Relaxed structures: BaAg2Sn2

Biaxial strain was applied to BaAg2Sn2 in the (100) plane. Positive strain is tensile. The atoms and the rest of the lattice relaxed, so that the only stress is the imposed one.

BaAg2Sn2 (I4/mmm), relaxed in PBEsol (our DFT code):
{"group": "I4/mmm", "cell": {"a": 4.783, "c": 11.369}, "sites": [["Ag", "4d", 0, 0.5, 0.25], ["Ba", "2a", 0, 0, 0], ["Sn", "4e", 0, 0, 0.3739]]}

BaAg2Sn2 (I4/mmm), relaxed in HISS (our DFT code):
{"group": "I4/mmm", "cell": {"a": 4.858, "c": 11.464}, "sites": [["Ag", "4d", 0, 0.5, 0.25], ["Ba", "2a", 0, 0, 0], ["Sn", "4e", 0, 0, 0.3768]]}

BaAg2Sn2 (I4/mmm), relaxed in HSE06 (our DFT code):
{"group": "I4/mmm", "cell": {"a": 4.864, "c": 11.501}, "sites": [["Ag", "4d", 0, 0.5, 0.25], ["Ba", "2a", 0, 0, 0], ["Sn", "4e", 0, 0, 0.3761]]}

BaAg2Sn2 (I4/mmm), relaxed in optB88-vdW (CP2K):
{"group": "I4/mmm", "cell": {"a": 4.947, "c": 11.656}, "sites": [["Ag", "4d", 0, 0.5, 0.25], ["Ba", "2a", 0, 0, 0], ["Sn", "4e", 0, 0, 0.3749]]}

BaAg2Sn2 (I4/mmm), -1.5% biaxial strain in the (100) plane, relaxed in PBEsol (our DFT code):
{"group": "Immm", "cell": {"a": 4.711, "b": 4.833, "c": 11.199}, "sites": [["Ag", "4j", 0, 0.5, 0.2522], ["Ba", "2a", 0, 0, 0], ["Sn", "4i", 0, 0, 0.3737]]}

BaAg2Sn2 (I4/mmm), -1.5% biaxial strain in the (100) plane, relaxed in r2SCAN (our DFT code):
{"group": "Immm", "cell": {"a": 4.778, "b": 4.899, "c": 11.322}, "sites": [["Ag", "4j", 0, 0.5, 0.2518], ["Ba", "2a", 0, 0, 0], ["Sn", "4i", 0, 0, 0.3742]]}

BaAg2Sn2 (I4/mmm), -1.5% biaxial strain in the (100) plane, relaxed in TM (VASP):
{"group": "Immm", "cell": {"a": 4.709, "b": 4.84, "c": 11.209}, "sites": [["Ag", "4j", 0, 0.5, 0.2524], ["Ba", "2a", 0, 0, 0], ["Sn", "4i", 0, 0, 0.3746]]}

BaAg2Sn2 (I4/mmm), -1.5% biaxial strain in the (100) plane, relaxed in HSE06 (our DFT code):
{"group": "Immm", "cell": {"a": 4.791, "b": 4.911, "c": 11.329}, "sites": [["Ag", "4j", 0, 0.5, 0.2521], ["Ba", "2a", 0, 0, 0], ["Sn", "4i", 0, 0, 0.3755]]}

BaAg2Sn2 (I4/mmm), -1.5% biaxial strain in the (100) plane, relaxed in optB88-vdW (CP2K):
{"group": "Immm", "cell": {"a": 4.872, "b": 5.0, "c": 11.482}, "sites": [["Ag", "4j", 0, 0.5, 0.2525], ["Ba", "2a", 0, 0, 0], ["Sn", "4i", 0, 0, 0.3746]]}

BaAg2Sn2 (I4/mmm), -0.75% biaxial strain in the (100) plane, relaxed in PBEsol (our DFT code):
{"group": "Immm", "cell": {"a": 4.747, "b": 4.807, "c": 11.284}, "sites": [["Ag", "4j", 0, 0.5, 0.2511], ["Ba", "2a", 0, 0, 0], ["Sn", "4i", 0, 0, 0.3738]]}

BaAg2Sn2 (I4/mmm), -0.75% biaxial strain in the (100) plane, relaxed in r2SCAN (our DFT code):
{"group": "Immm", "cell": {"a": 4.814, "b": 4.874, "c": 11.408}, "sites": [["Ag", "4j", 0, 0.5, 0.2509], ["Ba", "2a", 0, 0, 0], ["Sn", "4i", 0, 0, 0.3743]]}

BaAg2Sn2 (I4/mmm), -0.75% biaxial strain in the (100) plane, relaxed in TM (VASP):
{"group": "Immm", "cell": {"a": 4.745, "b": 4.808, "c": 11.294}, "sites": [["Ag", "4j", 0, 0.5, 0.2511], ["Ba", "2a", 0, 0, 0], ["Sn", "4i", 0, 0, 0.3748]]}

BaAg2Sn2 (I4/mmm), -0.75% biaxial strain in the (100) plane, relaxed in HSE06 (our DFT code):
{"group": "Immm", "cell": {"a": 4.827, "b": 4.887, "c": 11.415}, "sites": [["Ag", "4j", 0, 0.5, 0.251], ["Ba", "2a", 0, 0, 0], ["Sn", "4i", 0, 0, 0.3758]]}

BaAg2Sn2 (I4/mmm), -0.75% biaxial strain in the (100) plane, relaxed in optB88-vdW (CP2K):
{"group": "Immm", "cell": {"a": 4.909, "b": 4.973, "c": 11.57}, "sites": [["Ag", "4j", 0, 0.5, 0.2512], ["Ba", "2a", 0, 0, 0], ["Sn", "4i", 0, 0, 0.3747]]}

BaAg2Sn2 (I4/mmm), +0.75% biaxial strain in the (100) plane, relaxed in PBEsol (our DFT code):
{"group": "Immm", "cell": {"a": 4.759, "b": 4.818, "c": 11.455}, "sites": [["Ag", "4j", 0, 0.5, 0.251], ["Ba", "2a", 0, 0, 0], ["Sn", "4i", 0, 0, 0.374]]}

BaAg2Sn2 (I4/mmm), +0.75% biaxial strain in the (100) plane, relaxed in r2SCAN (our DFT code):
{"group": "Immm", "cell": {"a": 4.827, "b": 4.887, "c": 11.58}, "sites": [["Ag", "4j", 0, 0.5, 0.2508], ["Ba", "2a", 0, 0, 0], ["Sn", "4i", 0, 0, 0.3745]]}

BaAg2Sn2 (I4/mmm), +0.75% biaxial strain in the (100) plane, relaxed in TM (VASP):
{"group": "Immm", "cell": {"a": 4.761, "b": 4.817, "c": 11.465}, "sites": [["Ag", "4j", 0, 0.5, 0.251], ["Ba", "2a", 0, 0, 0], ["Sn", "4i", 0, 0, 0.3748]]}

BaAg2Sn2 (I4/mmm), +0.75% biaxial strain in the (100) plane, relaxed in HSE06 (our DFT code):
{"group": "Immm", "cell": {"a": 4.84, "b": 4.9, "c": 11.587}, "sites": [["Ag", "4j", 0, 0.5, 0.2509], ["Ba", "2a", 0, 0, 0], ["Sn", "4i", 0, 0, 0.3763]]}

BaAg2Sn2 (I4/mmm), +0.75% biaxial strain in the (100) plane, relaxed in optB88-vdW (CP2K):
{"group": "Immm", "cell": {"a": 4.921, "b": 4.983, "c": 11.745}, "sites": [["Ag", "4j", 0, 0.5, 0.2512], ["Ba", "2a", 0, 0, 0], ["Sn", "4i", 0, 0, 0.3751]]}

BaAg2Sn2 (I4/mmm), +1.5% biaxial strain in the (100) plane, relaxed in PBEsol (our DFT code):
{"group": "Immm", "cell": {"a": 4.736, "b": 4.854, "c": 11.54}, "sites": [["Ag", "4j", 0, 0.5, 0.2519], ["Ba", "2a", 0, 0, 0], ["Sn", "4i", 0, 0, 0.374]]}

BaAg2Sn2 (I4/mmm), +1.5% biaxial strain in the (100) plane, relaxed in r2SCAN (our DFT code):
{"group": "Immm", "cell": {"a": 4.805, "b": 4.923, "c": 11.666}, "sites": [["Ag", "4j", 0, 0.5, 0.2516], ["Ba", "2a", 0, 0, 0], ["Sn", "4i", 0, 0, 0.3746]]}

BaAg2Sn2 (I4/mmm), +1.5% biaxial strain in the (100) plane, relaxed in TM (VASP):
{"group": "Immm", "cell": {"a": 4.736, "b": 4.853, "c": 11.55}, "sites": [["Ag", "4j", 0, 0.5, 0.2519], ["Ba", "2a", 0, 0, 0], ["Sn", "4i", 0, 0, 0.375]]}

BaAg2Sn2 (I4/mmm), +1.5% biaxial strain in the (100) plane, relaxed in HISS (our DFT code):
{"group": "Immm", "cell": {"a": 4.812, "b": 4.931, "c": 11.636}, "sites": [["Ag", "4j", 0, 0.5, 0.2517], ["Ba", "2a", 0, 0, 0], ["Sn", "4i", 0, 0, 0.3773]]}

BaAg2Sn2 (I4/mmm), +1.5% biaxial strain in the (100) plane, relaxed in HSE06 (our DFT code):
{"group": "Immm", "cell": {"a": 4.817, "b": 4.937, "c": 11.674}, "sites": [["Ag", "4j", 0, 0.5, 0.2518], ["Ba", "2a", 0, 0, 0], ["Sn", "4i", 0, 0, 0.3766]]}

BaAg2Sn2 (I4/mmm), +1.5% biaxial strain in the (100) plane, relaxed in optB88-vdW (CP2K):
{"group": "Immm", "cell": {"a": 4.896, "b": 5.02, "c": 11.832}, "sites": [["Ag", "4j", 0, 0.5, 0.2523], ["Ba", "2a", 0, 0, 0], ["Sn", "4i", 0, 0, 0.3752]]}

BaAg2Sn2 (I4/mmm), +1.5% biaxial strain in the (100) plane, other dimensions held, relaxed in PBEsol (our DFT code):
{"group": "Immm", "cell": {"a": 4.783, "b": 4.854, "c": 11.54}, "sites": [["Ag", "4j", 0, 0.5, 0.2511], ["Ba", "2a", 0, 0, 0], ["Sn", "4i", 0, 0, 0.3736]]}

BaAg2Sn2 (I4/mmm), +1.5% biaxial strain in the (100) plane, other dimensions held, relaxed in r2SCAN (our DFT code):
{"group": "Immm", "cell": {"a": 4.85, "b": 4.923, "c": 11.666}, "sites": [["Ag", "4j", 0, 0.5, 0.2509], ["Ba", "2a", 0, 0, 0], ["Sn", "4i", 0, 0, 0.3743]]}

BaAg2Sn2 (I4/mmm), +1.5% biaxial strain in the (100) plane, other dimensions held, relaxed in TM (VASP):
{"group": "Immm", "cell": {"a": 4.781, "b": 4.853, "c": 11.55}, "sites": [["Ag", "4j", 0, 0.5, 0.2511], ["Ba", "2a", 0, 0, 0], ["Sn", "4i", 0, 0, 0.3744]]}

BaAg2Sn2 (I4/mmm), +1.5% biaxial strain in the (100) plane, other dimensions held, relaxed in HSE06 (our DFT code):
{"group": "Immm", "cell": {"a": 4.864, "b": 4.937, "c": 11.674}, "sites": [["Ag", "4j", 0, 0.5, 0.251], ["Ba", "2a", 0, 0, 0], ["Sn", "4i", 0, 0, 0.3763]]}

BaAg2Sn2 (I4/mmm), +1.5% biaxial strain in the (100) plane, other dimensions held, relaxed in optB88-vdW (CP2K):
{"group": "Immm", "cell": {"a": 4.946, "b": 5.02, "c": 11.832}, "sites": [["Ag", "4j", 0, 0.5, 0.2513], ["Ba", "2a", 0, 0, 0], ["Sn", "4i", 0, 0, 0.3749]]}
